Computed properties of Zr2CoPtSi2 (C2/m)

This crystal was built from ZrCoSi (Cmcm) by replacing 50% of the Co by Ru in an ordered pattern, then replacing Ru by Pt.

How was it computed?
The DFT code relaxed the cell in r2SCAN, with the DFT code's soft PAW datasets, plane waves to 500 eV, Gaussian smearing of 0.1 eV. A copy was also relaxed with the hybrid HSE06 and PBEsol.

Computing times, on virtual CPUs of a shared AMD EPYC server
Method | k-points | One run
r2SCAN | 11×11×7 | 1.7 min on 1 CPU
PBEsol | 11×11×7 | 65 s on 1 CPU
r2SCAN (second run) | 11×11×7 | 63 s on 1 CPU
HSE06 | 9×9×6 | 47 s on 6 CPUs
HISS | 9×9×6 | 53 s on 6 CPUs
One run is the wall time to compute the 6-atom cell from scratch, at fixed geometry with those k-points, plus any analysis of its bands, orbitals and charges, which differs between methods.

The properties listed below are for a state with no moment on Co. HSE06 tends to make a metal's bands too wide and its moments too large, so a GGA is often nearer to measurement. The density of states is a broadened average over interpolated bands, and can be 20% or more from the value at the Fermi level itself.

Where are the atoms?
The crystal is monoclinic (C2/m). Its primitive cell in extended XYZ format, in Å:
6
Lattice="-1.8469 4.8348 0.0473 1.8469 4.8348 0.0473 0 -0.0508 -5.2195" pbc="T T T"
Si 0 5.612 -3.712
Si 0 4.007 -1.413
Pt 0 0 0
Co 0 -0.025 -2.61
Zr 0 2.784 -3.895
Zr 0 6.834 -1.23

What does the calculation predict?
Formation energy (eV/atom): r2SCAN gives −0.960, HSE06 gives −0.962, PBEsol gives −1.022
Volume per atom (Å³): r2SCAN gives 15.53, HSE06 gives 15.41, PBEsol gives 15.28
Bulk modulus (GPa): r2SCAN gives 192, HSE06 gives 195, PBEsol gives 195
Density of states at E_F (states/eV per atom): r2SCAN gives 0.46, HSE06 gives 0.34, PBEsol gives 0.49
Shear modulus (GPa): r2SCAN gives 114, HSE06 gives 120, PBEsol gives 114
Debye temperature from elasticity (K): r2SCAN gives 477, HSE06 gives 489, PBEsol gives 476

It has no band gap in r2SCAN, and the states at the Fermi level are mainly Zr d and Co d. It has none in HSE06 or HISS either.

What is known of its stability?
At 0 K, PBEsol finds no imaginary vibration at the zone centre.